Crystal record: Ca2LaAgSe4 (Cmmm)

This crystal was derived from Ca2LaAgSe4 (P2/m) by rearranging the Ca and Ag atoms into a pattern of space group Cmmm.

How was it computed?
The geometry is from HSE06 (VASP, 500 eV cutoff) under symmetry constraints. Values from r2SCAN (VASP) and the machine-learned potential PET-OMAD-S follow a separate relaxation.

Computing times, on virtual CPUs of a shared Intel Xeon server
Method | k-points | One run
HSE06 (VASP) | 2×2×4 | not given
r2SCAN (VASP) | 4×4×6 | not given
r2SCAN+D3(BJ) (GPAW) | 4×4×6 | 38 min on 2 CPUs
HSE12s (VASP) | 2×2×3 | not given
PET-OMAD-S | n/a | under 1 s on 1 CPU
One run is the wall time to compute the 8-atom cell from scratch, at fixed geometry with those k-points, plus any analysis of its bands, orbitals and charges, which differs between methods. Semilocal runs correct the energies, forces and stresses of HSE06 (VASP) for a coarse k-mesh, and a single run's time leaves them out.

A machine-learned potential finds that this structure, once disturbed, distorts and gains at least 6 meV per atom. The HSE06 k-mesh is coarse, which can put its gap about 0.05 eV off.

Where are the atoms?
data_Ca2LaAgSe4
_symmetry_space_group_name_H-M 'Cmmm'
_symmetry_Int_Tables_number 65
_cell_length_a 8.281
_cell_length_b 11.999
_cell_length_c 4.284
_cell_angle_alpha 90
_cell_angle_beta 90
_cell_angle_gamma 90
loop_
_atom_site_label
_atom_site_fract_x
_atom_site_fract_y
_atom_site_fract_z
Ag1 0 0 0.5
Ca1 0.25 0.25 0
Se1 0.2472 0 0
Se2 0 0.251 0.5
La1 0 0.5 0.5

Ca has 6 Se at 2.98 to 3.00 Å; La has 6 Se at 2.99 to 3.00 Å; Ag has 6 Se at 2.96 to 3.01 Å.

What does the calculation predict?
Property | HSE06 | r2SCAN | PET-OMAD-S
Band gap (eV) | 2.58 | 2.04 | n/a
Formation energy (eV/atom) | −1.820 | −1.871 | −1.571
Volume per atom (Å³) | 26.61 | 26.56 | 25.37
Bulk modulus (GPa) | n/a | n/a | 53

In HSE06 the gap is indirect; the conduction edge is mainly La d and Ca d.

What is known of its stability?
At 0 K, PET-OMAD-S finds no imaginary vibration in a supercell of 16 atoms.